Relaxed structures: Cd2As3I

In Cd2As3I, one I atom in 6 was replaced by S or Te. All runs used one cell of 36 atoms, in which the atoms and the lattice relaxed.

S substituting for I in Cd2As3I (C2/c), 1 in 6, relaxed in PBEsol:
36
Lattice="7.1587 -6.2911 0 -4.4767 -5.0941 7.6391 -7.3795 -1.1786 -7.7757" pbc="T T T"
Cd -6.342 -2.125 -7.634
As -3.979 -5.064 -5.921
Cd -4.978 -2.941 -4.566
As -3.266 -6.669 -4.229
S -7.498 -2.95 -4.229
Cd -7.183 -5.45 -3.891
Cd -0.707 -6.343 -3.755
As -4.949 -6.168 -2.536
As 1.563 -6.265 -2.422
As -3.257 -10.284 -2.163
As -4.111 -3.922 -2.134
Cd -8.167 -4.202 -0.823
Cd -1.848 -4.193 -0.823
As -4.877 -9.768 -0.409
I -1.549 -7.151 -0.441
I -7.859 -7.147 -0.409
As -5.701 -3.465 -0.348
As 0.623 -3.487 -0.333
I 4.812 -7.131 -0.24
Cd -4.513 -7.202 -0.047
Cd 1.84 -7.215 0.142
As -4.157 -11.308 1.344
As -4.992 -5.038 1.37
As 1.28 -5.006 1.453
As -2.014 -10.262 1.73
As -2.826 -4.041 1.74
Cd -2.605 -8.088 3.097
Cd 4.119 -8.07 3.073
As -1.33 -11.877 3.435
I -5.52 -8.233 3.456
I 0.898 -8.148 3.502
As -2.108 -5.544 3.523
Cd -6.03 -4.767 3.861
As -3.798 -5.073 5.227
As -2.203 -9.082 5.588
Cd 0.005 -9.28 7.005

Te substituting for I in Cd2As3I (C2/c), 1 in 6, relaxed in PBEsol:
36
Lattice="7.2372 -6.3601 0 -4.4855 -5.104 7.5947 -7.4395 -1.1678 -7.749" pbc="T T T"
Cd -6.439 -2.174 -7.44
As -3.959 -5.126 -5.917
Cd -4.703 -2.971 -4.521
As -3.249 -6.726 -4.22
Te -7.535 -2.96 -4.22
Cd -7.16 -5.766 -3.919
Cd -0.737 -6.127 -3.735
As 1.554 -6.267 -2.452
As -4.927 -6.228 -2.522
As -3.294 -10.333 -2.182
As -4.083 -3.989 -2.087
Cd -8.173 -4.147 -1
Cd -1.84 -4.256 -0.73
As -4.895 -9.803 -0.423
I -1.538 -7.202 -0.374
I -7.948 -7.119 -0.423
As -5.718 -3.477 -0.352
I 4.883 -7.194 -0.317
As 0.652 -3.527 -0.338
Cd -4.526 -7.234 -0.05
Cd 1.922 -7.272 0.039
As -4.163 -11.322 1.337
As -5.032 -5.067 1.371
As 1.369 -5.083 1.397
As -1.986 -10.325 1.639
As -2.885 -4.021 1.761
Cd -2.588 -8.124 3.022
Cd 3.919 -8.126 3.044
As -1.3 -11.889 3.4
I -5.529 -8.214 3.425
I 0.888 -8.21 3.479
As -2.161 -5.572 3.504
Cd -6.061 -4.778 3.882
As -3.801 -5.092 5.264
As -2.169 -9.107 5.533
Cd 0.045 -9.331 6.954
